Relaxed structures: WMoGeSi3

Biaxial strain was applied to WMoGeSi3 in the (001) plane. Positive strain is tensile. Indices refer to the conventional cell of the ordered crystal (Pm). On the tetragonal axes of the simpler crystal in which Si and Ge aren't told apart, (001) is of the type {001}. The atoms and the rest of the lattice relaxed, so that the only stress is the imposed one.

WMoGeSi3 (Pm), -2% biaxial strain in the (001) plane, relaxed in PBEsol (VASP):
{"group": "Pm", "cell": {"a": 6.325, "b": 3.16, "c": 7.984, "beta": 90.02}, "sites": [["Ge", "1a", 0.5045, 0, 0.665], ["Ge", "1b", 0.2452, 0.5, 0.8373], ["Mo", "1a", 0.5029, 0, 0.0051], ["Mo", "1a", 0.9968, 0, 0.0035], ["Si", "1a", 0, 0, 0.3313], ["Si", "1a", 0.5, 0, 0.3311], ["Si", "1a", 0.9955, 0, 0.6609], ["Si", "1b", 0.2503, 0.5, 0.1677], ["Si", "1b", 0.7497, 0.5, 0.1668], ["Si", "1b", 0.7549, 0.5, 0.8405], ["W", "1b", 0.2469, 0.5, 0.4946], ["W", "1b", 0.7533, 0.5, 0.4962]]}

WMoGeSi3 (Pm), -1% biaxial strain in the (001) plane, relaxed in PBEsol (VASP):
{"group": "Pm", "cell": {"a": 6.389, "b": 3.192, "c": 7.946, "beta": 90.01}, "sites": [["Ge", "1a", 0.5045, 0, 0.6647], ["Ge", "1b", 0.2452, 0.5, 0.8375], ["Mo", "1a", 0.503, 0, 0.005], ["Mo", "1a", 0.9967, 0, 0.0031], ["Si", "1a", 0.0001, 0, 0.3316], ["Si", "1a", 0.4999, 0, 0.3314], ["Si", "1a", 0.9954, 0, 0.6608], ["Si", "1b", 0.2503, 0.5, 0.1675], ["Si", "1b", 0.7497, 0.5, 0.1664], ["Si", "1b", 0.755, 0.5, 0.8406], ["W", "1b", 0.2468, 0.5, 0.4948], ["W", "1b", 0.7535, 0.5, 0.4965]]}

WMoGeSi3 (Pm), +1% biaxial strain in the (001) plane, relaxed in PBEsol (VASP):
{"group": "Pm", "cell": {"a": 6.518, "b": 3.256, "c": 7.882, "beta": 90.01}, "sites": [["Ge", "1a", 0.5046, 0, 0.6641], ["Ge", "1b", 0.245, 0.5, 0.8379], ["Mo", "1a", 0.5032, 0, 0.0049], ["Mo", "1a", 0.9964, 0, 0.0026], ["Si", "1a", 0.0002, 0, 0.3324], ["Si", "1a", 0.4998, 0, 0.332], ["Si", "1a", 0.9952, 0, 0.6605], ["Si", "1b", 0.2505, 0.5, 0.1672], ["Si", "1b", 0.7495, 0.5, 0.166], ["Si", "1b", 0.7553, 0.5, 0.8405], ["W", "1b", 0.2465, 0.5, 0.4949], ["W", "1b", 0.7537, 0.5, 0.4971]]}

WMoGeSi3 (Pm), +2% biaxial strain in the (001) plane, relaxed in PBEsol (VASP):
{"group": "Pm", "cell": {"a": 6.583, "b": 3.289, "c": 7.855, "beta": 90.0}, "sites": [["Ge", "1a", 0.5047, 0, 0.6638], ["Ge", "1b", 0.2449, 0.5, 0.838], ["Mo", "1a", 0.5034, 0, 0.0048], ["Mo", "1a", 0.9963, 0, 0.0023], ["Si", "1a", 0.0002, 0, 0.3326], ["Si", "1a", 0.4997, 0, 0.3322], ["Si", "1a", 0.995, 0, 0.6605], ["Si", "1b", 0.2506, 0.5, 0.1671], ["Si", "1b", 0.7495, 0.5, 0.1658], ["Si", "1b", 0.7555, 0.5, 0.8404], ["W", "1b", 0.2463, 0.5, 0.495], ["W", "1b", 0.7539, 0.5, 0.4973]]}

WMoGeSi3 (Pm), +2% biaxial strain in the (001) plane, other dimensions held, relaxed in PBEsol (VASP):
{"group": "Pm", "cell": {"a": 6.583, "b": 3.289, "c": 7.912, "beta": 90.01}, "sites": [["Ge", "1a", 0.5047, 0, 0.6636], ["Ge", "1b", 0.2449, 0.5, 0.8382], ["Mo", "1a", 0.5033, 0, 0.005], ["Mo", "1a", 0.9963, 0, 0.0025], ["Si", "1a", 0.0002, 0, 0.3327], ["Si", "1a", 0.4997, 0, 0.3323], ["Si", "1a", 0.995, 0, 0.6599], ["Si", "1b", 0.2506, 0.5, 0.1671], ["Si", "1b", 0.7495, 0.5, 0.1658], ["Si", "1b", 0.7555, 0.5, 0.8409], ["W", "1b", 0.2464, 0.5, 0.4948], ["W", "1b", 0.7538, 0.5, 0.4971]]}
